Computed properties of Cs2CuAuCl6 (I4/mmm)

The starting structure is a calculated one from the Open Quantum Materials Database.

Method
We optimised the atoms and lattice with plane-wave HSE06 in our DFT code, keeping the symmetry. We then ran PBEsol+U (VASP; U = 5.2 eV on Cu d) on the result. For comparison we relaxed it with r2SCAN (our DFT code) and r2SCAN+SOC (our DFT code).

Computing times, on virtual CPUs of a shared AMD EPYC server
Method | k-points | One run
HSE06 (our DFT code) | 5×5×5 | 48 s on 6 CPUs
HSE06 (VASP) | 2×2×2 | not given
r2SCAN (our DFT code) | 5×5×5 | 63 s on 1 CPU
PBEsol+U (VASP) | 5×5×5 | not given
MS0 (VASP) | 5×5×5 | not given
r2SCAN+SOC (our DFT code) | 5×5×5 | 47 s on 2 CPUs
One run is the wall time to compute the 10-atom cell from scratch, at fixed geometry with those k-points, plus any analysis of its bands, orbitals and charges, which differs between methods. Semilocal runs correct the energies, forces and stresses of HSE06 (VASP) for a coarse k-mesh, and a single run's time leaves them out.

A review of the runs doubts the band gap from MS0 (VASP) and PBEsol+U (VASP), as the result may owe much to the strain of another method's geometry.

Properties
Property | HSE06 | r2SCAN | r2SCAN+SOC | PBEsol+U
Band gap (eV) | 1.56 | 0.49 | 0.53 | 1.11
Formation energy (eV/atom) | −1.208 | −1.350 | −1.353 | n/a
Volume per atom (Å³) | 30.83 | 28.28 | 28.35 | n/a
Harmonic-mean electron mass (m_e) | n/a | 0.303 | 0.334 | 0.866
Harmonic-mean hole mass (m_e) | n/a | 0.33 | 0.36 | 0.63

In HSE06 the gap is nearly direct; the conduction edge is mainly Cl p and Au d.

Stability
At 0 K, PBEsol in our DFT code finds no imaginary vibration at the zone centre.

Structure
{"space_group": "I4/mmm (No. 139)", "abc_angstrom": [7.467, 7.467, 11.061], "angles": [90, 90, 90], "sites": [["Cl", "4e", 0, 0, 0.1938], ["Cl", "8h", 0.2813, 0.2813, 0], ["Cu", "2a", 0, 0, 0], ["Cs", "4d", 0, 0.5, 0.25], ["Au", "2b", 0, 0, 0.5]]}

Au has 4 Cl at 2.31 Å.